Crystal record: Al4SbAsBi2 (I-4)

This crystal was derived from Ga2SbBi (I-42d) by replacing 50% of the Sb by As in an ordered pattern, then replacing Ga by Al.

r2SCAN: meta-GGA DFT, gave the structure
HSE06: hybrid DFT, relaxed for itself
PBEsol: plane-wave DFT, relaxed for itself
MACE-MPA-0: machine-learned potential, relaxed for itself

Computing times, on virtual CPUs of a shared AMD EPYC server
Method | k-points | One run
r2SCAN | 8×8×8 | 3.1 min on 1 CPU
PBEsol | 8×8×8 | 1.8 min on 1 CPU
PBE0 | 3×3×3 | 52 s on 1 CPU
HSE06 | 8×8×8 | 59 s on 12 CPUs
MACE-MPA-0 | n/a | under 1 s on 1 CPU
One run is the wall time to compute the 8-atom cell from scratch, at fixed geometry with those k-points, plus any analysis of its bands, orbitals and charges, which differs between methods. Semilocal runs correct the energies, forces and stresses of PBE0 for a coarse k-mesh, and a single run's time leaves them out.

Spin-orbit coupling is left out of the properties listed below, though the crystal holds Bi and Sb.

Property | r2SCAN | HSE06 | PBEsol | MACE-MPA-0
Band gap (eV) | 0.91 | 1.12 | 0.46 | n/a
Formation energy (eV/atom) | −0.205 | −0.222 | −0.069 | −0.093
Volume per atom (Å³) | 28.91 | 28.80 | 28.71 | 29.59
Bulk modulus (GPa) | n/a | n/a | n/a | 51
Harmonic-mean electron mass (m_e) | 0.074 | 0.076 | n/a | n/a
Harmonic-mean hole mass (m_e) | 0.16 | 0.17 | n/a | n/a

In r2SCAN the gap is direct; the conduction edge is mainly Al s and Al p. PBE0 typically makes a semiconductor's gap 0.5 eV too wide. The hybrid PBE0 in a DFT program disagrees on the band gap, giving 1.75 eV.

At 0 K, r2SCAN finds no imaginary vibration at the zone centre.

The crystal is tetragonal (I-4). Its primitive cell in extended XYZ format, in Å:
8
Lattice="-3.0732 3.0732 6.1228 3.0732 -3.0732 6.1228 3.0732 3.0732 -6.1228" pbc="T T T"
Al 1.621 1.398 4.533
Al 4.472 1.453 1.59
Al 1.453 1.675 -1.59
Al -1.398 1.621 7.713
As 3.073 0 3.061
Sb 0 0 6.123
Bi 0 3.073 3.061
Bi 0 0 0